Relaxed structures: Na2Li2SnO4

A uniaxial stress strained Na2Li2SnO4 along [100]. Positive strain is tensile. Indices refer to the conventional cell of the ordered crystal (C2/m). The atoms and the rest of the lattice relaxed, so that the only stress is the imposed one.

Na2Li2SnO4 (C2/m), -1.5% uniaxial strain along [100], relaxed in r2SCAN (our DFT code):
{"group": "C2/m", "cell": {"a": 10.772, "b": 3.192, "c": 7.736, "beta": 127.99}, "sites": [["Li", "4i", 0.1571, 0.5, 0.3828], ["Na", "4i", 0.1735, 0, 0.7828], ["O", "4i", 0.0646, 0.5, 0.8861], ["O", "4i", 0.2151, 0, 0.3039], ["Sn", "2a", 0, 0, 0]]}

Na2Li2SnO4 (C2/m), -1.5% uniaxial strain along [100], relaxed in PBEsol (our DFT code):
{"group": "C2/m", "cell": {"a": 10.815, "b": 3.199, "c": 7.748, "beta": 127.98}, "sites": [["Li", "4i", 0.1568, 0.5, 0.3822], ["Na", "4i", 0.1742, 0, 0.7829], ["O", "4i", 0.0643, 0.5, 0.885], ["O", "4i", 0.2151, 0, 0.3043], ["Sn", "2a", 0, 0, 0]]}

Na2Li2SnO4 (C2/m), -1.5% uniaxial strain along [100], relaxed in LDA (SIESTA):
{"group": "C2/m", "cell": {"a": 10.621, "b": 3.181, "c": 7.688, "beta": 127.61}, "sites": [["Li", "4i", 0.1548, 0.5, 0.3829], ["Na", "4i", 0.1746, 0, 0.7829], ["O", "4i", 0.0668, 0.5, 0.8843], ["O", "4i", 0.2169, 0, 0.3065], ["Sn", "2a", 0, 0, 0]]}

Na2Li2SnO4 (C2/m), +1.5% uniaxial strain along [100], relaxed in r2SCAN (our DFT code):
{"group": "C2/m", "cell": {"a": 11.101, "b": 3.181, "c": 7.711, "beta": 128.12}, "sites": [["Li", "4i", 0.1575, 0.5, 0.3843], ["Na", "4i", 0.1779, 0, 0.7864], ["O", "4i", 0.0611, 0.5, 0.8816], ["O", "4i", 0.2122, 0, 0.3005], ["Sn", "2a", 0, 0, 0]]}

Na2Li2SnO4 (C2/m), +1.5% uniaxial strain along [100], relaxed in PBEsol (our DFT code):
{"group": "C2/m", "cell": {"a": 11.145, "b": 3.187, "c": 7.723, "beta": 128.07}, "sites": [["Li", "4i", 0.1571, 0.5, 0.3837], ["Na", "4i", 0.1788, 0, 0.7867], ["O", "4i", 0.061, 0.5, 0.8807], ["O", "4i", 0.212, 0, 0.3008], ["Sn", "2a", 0, 0, 0]]}

Na2Li2SnO4 (C2/m), +1.5% uniaxial strain along [100], relaxed in LDA (SIESTA):
{"group": "C2/m", "cell": {"a": 10.946, "b": 3.168, "c": 7.659, "beta": 127.7}, "sites": [["Li", "4i", 0.1552, 0.5, 0.3845], ["Na", "4i", 0.179, 0, 0.7868], ["O", "4i", 0.0633, 0.5, 0.8797], ["O", "4i", 0.214, 0, 0.3029], ["Sn", "2a", 0, 0, 0]]}

Na2Li2SnO4 (C2/m), +3% uniaxial strain along [100], relaxed in r2SCAN (our DFT code):
{"group": "C2/m", "cell": {"a": 11.265, "b": 3.176, "c": 7.711, "beta": 128.29}, "sites": [["Li", "4i", 0.1579, 0.5, 0.3848], ["Na", "4i", 0.1797, 0, 0.7876], ["O", "4i", 0.0595, 0.5, 0.8798], ["O", "4i", 0.2111, 0, 0.2992], ["Sn", "2a", 0, 0, 0]]}

Na2Li2SnO4 (C2/m), +3% uniaxial strain along [100], relaxed in PBEsol (our DFT code):
{"group": "C2/m", "cell": {"a": 11.31, "b": 3.183, "c": 7.723, "beta": 128.25}, "sites": [["Li", "4i", 0.1575, 0.5, 0.3843], ["Na", "4i", 0.1806, 0, 0.7877], ["O", "4i", 0.0593, 0.5, 0.8788], ["O", "4i", 0.211, 0, 0.2995], ["Sn", "2a", 0, 0, 0]]}

Na2Li2SnO4 (C2/m), +3% uniaxial strain along [100], relaxed in LDA (SIESTA):
{"group": "C2/m", "cell": {"a": 11.108, "b": 3.163, "c": 7.656, "beta": 127.87}, "sites": [["Li", "4i", 0.1557, 0.5, 0.3851], ["Na", "4i", 0.1807, 0, 0.7882], ["O", "4i", 0.0616, 0.5, 0.8777], ["O", "4i", 0.2129, 0, 0.3015], ["Sn", "2a", 0, 0, 0]]}

Na2Li2SnO4 (C2/m), +3% uniaxial strain along [100], other dimensions held, relaxed in r2SCAN (our DFT code):
{"group": "C2/m", "cell": {"a": 11.265, "b": 3.186, "c": 7.807, "beta": 128.82}, "sites": [["Li", "4i", 0.1582, 0.5, 0.3834], ["Na", "4i", 0.1788, 0, 0.7872], ["O", "4i", 0.0602, 0.5, 0.8829], ["O", "4i", 0.2124, 0, 0.3006], ["Sn", "2a", 0, 0, 0]]}

Na2Li2SnO4 (C2/m), +3% uniaxial strain along [100], other dimensions held, relaxed in PBEsol (our DFT code):
{"group": "C2/m", "cell": {"a": 11.31, "b": 3.193, "c": 7.816, "beta": 128.77}, "sites": [["Li", "4i", 0.1577, 0.5, 0.3828], ["Na", "4i", 0.1799, 0, 0.7875], ["O", "4i", 0.06, 0.5, 0.8819], ["O", "4i", 0.2123, 0, 0.3008], ["Sn", "2a", 0, 0, 0]]}

Na2Li2SnO4 (C2/m), +3% uniaxial strain along [100], other dimensions held, relaxed in LDA (SIESTA):
{"group": "C2/m", "cell": {"a": 11.107, "b": 3.174, "c": 7.754, "beta": 128.41}, "sites": [["Li", "4i", 0.1561, 0.5, 0.3836], ["Na", "4i", 0.1797, 0, 0.7877], ["O", "4i", 0.0624, 0.5, 0.8809], ["O", "4i", 0.2144, 0, 0.3029], ["Sn", "2a", 0, 0, 0]]}
